Tetragonal K4NaAg3O4 from first principles

K4NaAg3O4 was derived from KNaO (P4/nmm) by replacing 75% of the Na by Ag in an ordered pattern.

The geometry is from r2SCAN (500 eV cutoff) under symmetry constraints. Single-point runs followed with the hybrid HSE06. Values from PBEsol and the machine-learned potential MACE-MPA-0 follow a separate relaxation.

Computing times, on virtual CPUs of a shared AMD EPYC server
Method | k-points | One run
r2SCAN | 5×5×5 | 64 s on 1 CPU
PBEsol | 5×5×5 | 43 s on 1 CPU
HSE06 | 3×3×3 | 64 s on 1 CPU
MACE-MPA-0 | n/a | under 1 s on 1 CPU
One run is the wall time to compute the 12-atom cell from scratch, at fixed geometry with those k-points, plus any analysis of its bands, orbitals and charges, which differs between methods.

A machine-learned potential finds that this structure, once disturbed, distorts and gains at least 150 meV per atom.

The crystal is tetragonal (I-42m). Its primitive cell in extended XYZ format, in Å:
12
Lattice="-3.8962 3.8962 0 -3.8962 -3.8962 0 3.8962 0 6.6804" pbc="T T T"
O 1.948 0.071 5.158
O -1.948 -0.071 5.158
O -3.967 -1.948 1.522
O -3.826 1.948 1.522
Ag 0 0 0
Ag -3.896 0 0
Ag -1.948 -1.948 0
Na -1.948 1.948 0
K -5.844 -0.003 2.427
K -1.948 0.003 2.427
K 0.003 1.948 4.253
K -0.003 -1.948 4.253

Property | r2SCAN | HSE06 | PBEsol | MACE-MPA-0
Band gap (eV) | 0.72 | 1.58 | 0.30 | n/a
Formation energy (eV/atom) | −0.760 | n/a | −0.649 | −0.755
Volume per atom (Å³) | 16.90 | n/a | 16.69 | 18.03
Harmonic-mean electron mass (m_e) | 0.333 | n/a | 0.235 | n/a

In r2SCAN the gap is nearly direct in this ordered cell; the valence edge is mainly O p and Ag d; the conduction edge is mainly K s and O p.

At 0 K, r2SCAN finds it unstable, with imaginary vibration at the zone centre (down to 70i cm⁻¹).